Relaxed structures: RuFe

The outermost plane of Ru on both faces of a (110) film of RuFe was replaced by Ni, Rh or Os. The film has 8 atoms in its cell. They relaxed, at the in-plane lattice that an earlier step gave it.

A (110) film of RuFe, about 8 Å thick, spin-polarized, relaxed in PBE (GPAW):
8
Lattice="2.9601 0 0 0 4.1862 0 0 0 19.2794" pbc="T T F"
Fe 0 2.093 6.35
Ru 1.48 0 6.675
Ru 1.48 2.093 8.494
Fe 0 0 8.676
Fe 0 2.093 10.603
Ru 1.48 0 10.786
Ru 1.48 2.093 12.604
Fe 0 0 12.929

A (110) film of RuFe, about 8 Å thick, with Ni for the outermost Ru, spin-polarized, relaxed in PBE (GPAW):
8
Lattice="2.9601 0 0 0 4.1862 0 0 0 19.5819" pbc="T T F"
Fe 0 2.093 6.627
Ni 1.48 0 6.824
Fe 0 0 8.724
Ru 1.48 2.093 8.716
Ru 1.48 0 10.866
Fe 0 2.093 10.858
Ni 1.48 2.093 12.758
Fe 0 0 12.955

A (110) film of RuFe, about 8 Å thick, with Rh for the outermost Ru, spin-polarized, relaxed in PBE (GPAW):
8
Lattice="2.9601 0 0 0 4.1862 0 0 0 19.5819" pbc="T T F"
Fe 0 2.093 6.53
Rh 1.48 0 6.725
Ru 1.48 2.093 8.712
Fe 0 0 8.762
Fe 0 2.093 10.82
Ru 1.48 0 10.87
Rh 1.48 2.093 12.856
Fe 0 0 13.052

A (110) film of RuFe, about 8 Å thick, with Os for the outermost Ru, spin-polarized, relaxed in PBE (GPAW):
8
Lattice="2.9601 0 0 0 4.1862 0 0 0 19.5819" pbc="T T F"
Fe 0 2.093 6.406
Os 1.48 0 6.879
Ru 1.48 2.093 8.541
Fe 0 0 8.918
Fe 0 2.093 10.663
Ru 1.48 0 11.04
Os 1.48 2.093 12.703
Fe 0 0 13.176
